Relaxed structures: GeSiO4

One point defect at a time was put into GeSiO4: O vacancy (next to 2 Ge and 1 Si); Ge-on-Si antisite. The perfect cell has 48 atoms. Its lattice was held, and the atoms relaxed.

A neutral O vacancy (next to 2 Ge and 1 Si) in GeSiO4 (Cmmm), 48-atom cell, relaxed in PBE:
{"group": "Fmm2", "cell": {"a": 11.193, "b": 12.407, "c": 12.258}, "sites": [["Ge", "8d", 0.1125, 0, 0.1223], ["Ge", "8d", 0.1305, 0, 0.6214], ["Ge", "16e", 0.1248, 0.2476, 0.3756], ["O", "4a", 0, 0, 0.2396], ["O", "4a", 0, 0, 0.5234], ["O", "4a", 0, 0, 0.719], ["O", "8b", 0.25, 0.25, 0.2743], ["O", "8b", 0.25, 0.25, 0.4766], ["O", "8c", 0, 0.248, 0.4767], ["O", "8c", 0, 0.2498, 0.7741], ["O", "8d", 0.2449, 0, 0.0222], ["O", "8d", 0.2472, 0, 0.2256], ["O", "16e", 0.12, 0.0913, 0.8764], ["O", "16e", 0.1235, 0.16, 0.125], ["O", "16e", 0.126, 0.1562, 0.6253], ["O", "16e", 0.1275, 0.0927, 0.3786], ["Si", "4a", 0, 0, 0.3795], ["Si", "4a", 0, 0, 0.8557], ["Si", "8b", 0.25, 0.25, 0.125], ["Si", "8c", 0, 0.2483, 0.6252], ["Si", "8d", 0.249, 0, 0.8743]]}

A neutral Ge-on-Si antisite in GeSiO4 (Cmmm), 48-atom cell, relaxed in PBE:
{"group": "Fmmm", "cell": {"a": 11.193, "b": 12.258, "c": 12.407}, "sites": [["Ge", "4b", 0, 0, 0.5], ["Ge", "16n", 0.1255, 0, 0.2491], ["Ge", "16o", 0.1255, 0.2477, 0], ["O", "8h", 0, 0.1466, 0], ["O", "8h", 0, 0.1543, 0.5], ["O", "16k", 0.25, 0.1018, 0.25], ["O", "16m", 0, 0.101, 0.2514], ["O", "16n", 0.1243, 0, 0.0923], ["O", "16n", 0.132, 0, 0.4051], ["O", "16o", 0.2497, 0.1488, 0.5], ["O", "32p", 0.1249, 0.2492, 0.1577], ["Si", "4a", 0, 0, 0], ["Si", "8c", 0, 0.25, 0.25], ["Si", "8f", 0.25, 0.25, 0.25], ["Si", "8g", 0.2477, 0, 0]]}
